Computed properties of ZrW2N3 (R32)

This crystal was derived from TiW2N3 (R32; itself made from WN by substitution) by replacing Ti by Zr.

How was it computed?
Structure relaxed by r2SCAN in our DFT code. Relaxed separately: PBEsol (our DFT code).

Computing times, on virtual CPUs of a shared AMD EPYC server
Method | k-points | One run
r2SCAN (our DFT code) | 7×7×7 | 75 s on 1 CPU
PBEsol (our DFT code) | 7×7×7 | 43 s on 1 CPU
SCAN (VASP) | 7×7×7 | not given
OFR2 (VASP) | 7×7×7 | not given
HSE06 (our DFT code) | 7×7×7 | 2.8 min on 8 CPUs
HSE03+SOC (our DFT code) | 7×7×7 | 6.6 min on 16 CPUs
One run is the wall time to compute the 12-atom cell from scratch, at fixed geometry with those k-points, plus any analysis of its bands, orbitals and charges, which differs between methods.

The resistivity is only the part that phonons cause in a perfect, ordered crystal, by the Boltzmann equation with harmonic phonons and no thermal expansion. In tests, half of 74 compounds measured 1.1 to 2 times r2SCAN's value, or 1.2 to 2.1 times PBEsol's, in part from their defects. A quarter measured more, carbides often several times as much, and a few about a third less than was computed. Spin-orbit coupling is left out, and can matter with W: in tests with Ta, W, Re, Ir and Pt, leaving it out put the resistivity 4 to 36% low. The mean over directions is the inverse of the mean conductivity, and is near a polycrystal's value.

Where are the atoms?
data_ZrW2N3
_symmetry_space_group_name_H-M 'R32'
_symmetry_Int_Tables_number 155
_cell_length_a 5.092
_cell_length_b 5.092
_cell_length_c 17.253
_cell_angle_alpha 90
_cell_angle_beta 90
_cell_angle_gamma 120
loop_
_atom_site_label
_atom_site_fract_x
_atom_site_fract_y
_atom_site_fract_z
N1 0 0.3477 0
N2 0 0.3261 0.5
Zr1 0 0 0.0832
W1 0 0 0.417
W2 0 0 0.2496

What does the calculation predict?
Formation energy (eV/atom): r2SCAN gives −0.785, PBEsol gives −0.851
Volume per atom (Å³): r2SCAN gives 10.76, PBEsol gives 10.59
Resistivity from phonons at 300 K (mean over directions), in μΩ cm: r2SCAN gives 48.2, PBEsol gives 34.7
Bulk modulus (GPa): PBEsol gives 353

It has no band gap in r2SCAN, and the states at the Fermi level are mainly W d. It has none in HSE06 or HSE03+SOC either.

What is known of its stability?
At 0 K, r2SCAN finds no imaginary vibration in a supercell of 324 atoms.